Relaxed structures: SrPtGa

In SrPtGa, one Ga atom in 8 was replaced by Si, Cd or Hg. All runs used one cell of 24 atoms, in which the atoms and the lattice relaxed.

SrPtGa (P-6m2), relaxed in PBEsol (VASP):
{"group": "P-6m2", "cell": {"a": 4.32, "c": 4.343}, "sites": [["Ga", "1f", "2/3", "1/3", 0.5], ["Pt", "1b", 0, 0, 0.5], ["Sr", "1c", "1/3", "2/3", 0]]}

Si substituting for Ga in SrPtGa (P-6m2), 1 in 8, relaxed in r2SCAN (VASP):
{"group": "P-6m2", "cell": {"a": 8.59, "c": 9.066}, "sites": [["Ga", "1b", 0, 0, 0.5], ["Ga", "3j", 0.5021, 0.0041, 0], ["Ga", "3k", 0.0002, 0.5001, 0.5], ["Pt", "1c", "1/3", "2/3", 0], ["Pt", "1d", "1/3", "2/3", 0.5], ["Pt", "3j", 0.3193, 0.1597, 0], ["Pt", "3k", 0.3331, 0.1666, 0.5], ["Si", "1a", 0, 0, 0], ["Sr", "2i", "2/3", "1/3", 0.2483], ["Sr", "6n", 0.1662, 0.3324, 0.2479]]}

Si substituting for Ga in SrPtGa (P-6m2), 1 in 8, relaxed in PBEsol (VASP):
{"group": "P-6m2", "cell": {"a": 8.571, "c": 8.841}, "sites": [["Ga", "1b", 0, 0, 0.5], ["Ga", "3j", 0.502, 0.004, 0], ["Ga", "3k", 0.0003, 0.5001, 0.5], ["Pt", "1c", "1/3", "2/3", 0], ["Pt", "1d", "1/3", "2/3", 0.5], ["Pt", "3j", 0.3194, 0.1597, 0], ["Pt", "3k", 0.3334, 0.1667, 0.5], ["Si", "1a", 0, 0, 0], ["Sr", "2i", "2/3", "1/3", 0.2489], ["Sr", "6n", 0.1662, 0.3325, 0.2482]]}

Cd substituting for Ga in SrPtGa (P-6m2), 1 in 8, relaxed in r2SCAN (VASP):
{"group": "P-6m2", "cell": {"a": 8.751, "c": 8.816}, "sites": [["Cd", "1a", 0, 0, 0], ["Ga", "1b", 0, 0, 0.5], ["Ga", "3j", 0.0066, 0.5033, 0], ["Ga", "3k", 0.5002, 0.0003, 0.5], ["Pt", "1c", "1/3", "2/3", 0], ["Pt", "1d", "1/3", "2/3", 0.5], ["Pt", "3j", 0.3573, 0.1787, 0], ["Pt", "3k", 0.3332, 0.1666, 0.5], ["Sr", "2i", "2/3", "1/3", 0.2523], ["Sr", "6n", 0.1674, 0.3348, 0.2541]]}

Cd substituting for Ga in SrPtGa (P-6m2), 1 in 8, relaxed in PBEsol (VASP):
{"group": "P-6m2", "cell": {"a": 8.715, "c": 8.636}, "sites": [["Cd", "1a", 0, 0, 0], ["Ga", "1b", 0, 0, 0.5], ["Ga", "3j", 0.0062, 0.5031, 0], ["Ga", "3k", 0.5001, 0.0003, 0.5], ["Pt", "1c", "1/3", "2/3", 0], ["Pt", "1d", "1/3", "2/3", 0.5], ["Pt", "3j", 0.3561, 0.178, 0], ["Pt", "3k", 0.333, 0.1665, 0.5], ["Sr", "2i", "2/3", "1/3", 0.2524], ["Sr", "6n", 0.1673, 0.3346, 0.2539]]}

Hg substituting for Ga in SrPtGa (P-6m2), 1 in 8, relaxed in r2SCAN (VASP):
{"group": "P-6m2", "cell": {"a": 8.772, "c": 8.768}, "sites": [["Ga", "1b", 0, 0, 0.5], ["Ga", "3j", 0.0068, 0.5034, 0], ["Ga", "3k", 0, 0.5, 0.5], ["Hg", "1a", 0, 0, 0], ["Pt", "1c", "1/3", "2/3", 0], ["Pt", "1d", "1/3", "2/3", 0.5], ["Pt", "3j", 0.3611, 0.1805, 0], ["Pt", "3k", 0.3331, 0.1666, 0.5], ["Sr", "2i", "2/3", "1/3", 0.252], ["Sr", "6n", 0.1667, 0.3334, 0.2532]]}

Hg substituting for Ga in SrPtGa (P-6m2), 1 in 8, relaxed in PBEsol (VASP):
{"group": "P-6m2", "cell": {"a": 8.729, "c": 8.6}, "sites": [["Ga", "1b", 0, 0, 0.5], ["Ga", "3j", 0.0065, 0.5033, 0], ["Ga", "3k", 0, 0.5, 0.5], ["Hg", "1a", 0, 0, 0], ["Pt", "1c", "1/3", "2/3", 0], ["Pt", "1d", "1/3", "2/3", 0.5], ["Pt", "3j", 0.3592, 0.1796, 0], ["Pt", "3k", 0.3329, 0.1665, 0.5], ["Sr", "2i", "2/3", "1/3", 0.252], ["Sr", "6n", 0.1666, 0.3333, 0.2531]]}
